Relaxed structures: SnSe

A uniaxial stress strained SnSe along [001]. Positive strain is tensile. The atoms and the rest of the lattice relaxed, so that the only stress is the imposed one.

SnSe (Cmcm), -0.8% uniaxial strain along [001], relaxed in rev-vdW-DF2 (VASP):
{"group": "Cmcm", "cell": {"a": 4.281, "b": 11.764, "c": 4.239}, "sites": [["Se", "4c", 0, 0.3581, 0.75], ["Sn", "4c", 0, 0.125, 0.75]]}

SnSe (Cmcm), +0.8% uniaxial strain along [001], relaxed in rev-vdW-DF2 (VASP):
{"group": "Cmcm", "cell": {"a": 4.246, "b": 11.754, "c": 4.307}, "sites": [["Se", "4c", 0, 0.3587, 0.25], ["Sn", "4c", 0, 0.1256, 0.25]]}

SnSe (Cmcm), +1.6% uniaxial strain along [001], relaxed in rev-vdW-DF2 (VASP):
{"group": "Cmcm", "cell": {"a": 4.23, "b": 11.742, "c": 4.342}, "sites": [["Se", "4c", 0, 0.3592, 0.25], ["Sn", "4c", 0, 0.1259, 0.25]]}

SnSe (Cmcm), +1.6% uniaxial strain along [001], other dimensions held, relaxed in rev-vdW-DF2 (VASP):
{"group": "Cmcm", "cell": {"a": 4.264, "b": 11.759, "c": 4.342}, "sites": [["Se", "4c", 0, 0.3593, 0.25], ["Sn", "4c", 0, 0.1266, 0.25]]}
